Tetragonal BaAu3Si from first principles

BaAu3Si was derived from BaAu3Ge (P4/nmm) by replacing Ge by Si.

r2SCAN: meta-GGA DFT (VASP), gave the structure
PBEsol: plane-wave DFT (GPAW), relaxed for itself
PET-MAD-S 1.6: machine-learned potential, relaxed for itself
SOGGA: plane-wave DFT (VASP), relaxed for itself

Computing times, on virtual CPUs of a shared Intel Xeon server
Method | k-points | One run
r2SCAN (VASP) | 5×5×6 | not given
r2SCAN (GPAW) | 5×5×6 | 2 min on 6 CPUs
PBEsol (GPAW) | 5×5×6 | 2.2 min on 2 CPUs
SOGGA (VASP) | 5×5×6 | not given
r2SCAN+D3(BJ) (VASP) | 5×5×6 | not given
PET-MAD-S 1.6 | n/a | under 1 s on 1 CPU
One run is the wall time to compute the 10-atom cell from scratch, at fixed geometry with those k-points, plus any analysis of its bands, orbitals and charges, which differs between methods.

SOGGA is a GGA for solids, which keeps the gradient expansion to second order. The density of states is a broadened average over interpolated bands, and can be 20% or more from the value at the Fermi level itself.

Property | r2SCAN | PBEsol | PET-MAD-S 1.6 | SOGGA
Formation energy (eV/atom) | −0.619 | −0.565 | −0.611 | −0.555
Volume per atom (Å³) | 22.78 | 22.32 | 22.89 | 21.63
Bulk modulus (GPa) | n/a | n/a | 72 | n/a
Density of states within 0.4 eV of E_F (states/eV per atom) | 0.41 | 0.42 | n/a | 0.43

It has no band gap in r2SCAN, and the states at the Fermi level are mainly Au p, Au d and Au s.

The measured lattice constant a is 6.488 Å (Zeiringer et al., 2012), while r2SCAN gives 6.595 Å. The measured lattice constant c is 5.305 Å (Zeiringer et al., 2012), while r2SCAN gives 5.239 Å. The measured volume per atom is 22.33 Å³ (Zeiringer et al., 2012), while r2SCAN gives 22.78 Å³.

At 0 K, PET-MAD-S 1.6 finds a vibration that is very soft or unstable.

The crystal is tetragonal (P4/nmm). Its primitive cell in POSCAR format:
BaAu3Si
1.0
6.5946 0 0
0 6.5946 0
0 0 5.2391
Si Ba Au
2 2 6
Direct
0.5 0 0.6893
0 0.5 0.3107
0 0 0
0.5 0.5 0
0.5 0 0.1549
0 0.5 0.8451
0.25 0.75 0.5
0.75 0.75 0.5
0.75 0.25 0.5
0.25 0.25 0.5